Ce4Mn4SiGe3 (I4mm)

Ce4Mn4SiGe3 was derived from CeMnSi (P4/nmm) by replacing 75% of the Si by Ge in an ordered pattern.

Method
PBEsol: plane-wave DFT, gave the structure
HSE06: hybrid DFT, relaxed for itself
PET-OMat-S: machine-learned potential, relaxed for itself

Computing times, on virtual CPUs of a shared AMD EPYC server
Method | k-points | One run
PBEsol | 6×6×6 | 1.7 min on 2 CPUs
r2SCAN | 6×6×6 | 2.1 min on 2 CPUs
HSE06 | 6×6×6 | 11 min on 16 CPUs
HSEsol | 6×6×6 | 7.1 min on 16 CPUs
PET-OMat-S | n/a | under 1 s on 1 CPU
One run is the wall time to compute the 12-atom cell from scratch, at fixed geometry with those k-points, plus any analysis of its bands, orbitals and charges, which differs between methods.

The properties listed below are for a state with no moment on Mn. The formation energy's elemental references include antiferromagnetic fcc Mn. HSE06 tends to make a metal's bands too wide and its moments too large, so a GGA is often nearer to measurement. The density of states is a broadened average over interpolated bands, and can be 20% or more from the value at the Fermi level itself.

Properties
Property | Method and value
Formation energy (eV/atom) | PBEsol gives −0.449, HSE06 gives 0.071, PET-OMat-S gives −0.475
Volume per atom (Å³) | PBEsol gives 18.42, HSE06 gives 18.84, PET-OMat-S gives 19.28
Bulk modulus (GPa) | PBEsol gives 92
Density of states within 0.4 eV of E_F (states/eV per atom) | PBEsol gives 2.07, HSE06 gives 0.73
Shear modulus (GPa) | PBEsol gives 20

It has no band gap in PBEsol, and the states at the Fermi level are mainly Ce f, Mn d and Ce d. It has none in HSE06 or HSEsol either.

Stability
At 0 K, PBEsol finds no imaginary vibration at the zone centre, though PET-OMat-S finds almost no stiffness against one strain.

Structure
data_Ce4Mn4SiGe3
_symmetry_space_group_name_H-M 'I4mm'
_symmetry_Int_Tables_number 107
_cell_length_a 5.872
_cell_length_b 5.872
_cell_length_c 12.824
_cell_angle_alpha 90
_cell_angle_beta 90
_cell_angle_gamma 90
loop_
_atom_site_label
_atom_site_fract_x
_atom_site_fract_y
_atom_site_fract_z
Ge1 0 0.5 0.153
Si1 0 0 0.3417
Ge2 0 0 0.8474
Mn1 0.2475 0.2475 0.2512
Ce1 0 0.5 0.3995
Ce2 0 0 0.6003
Ce3 0 0 0.1008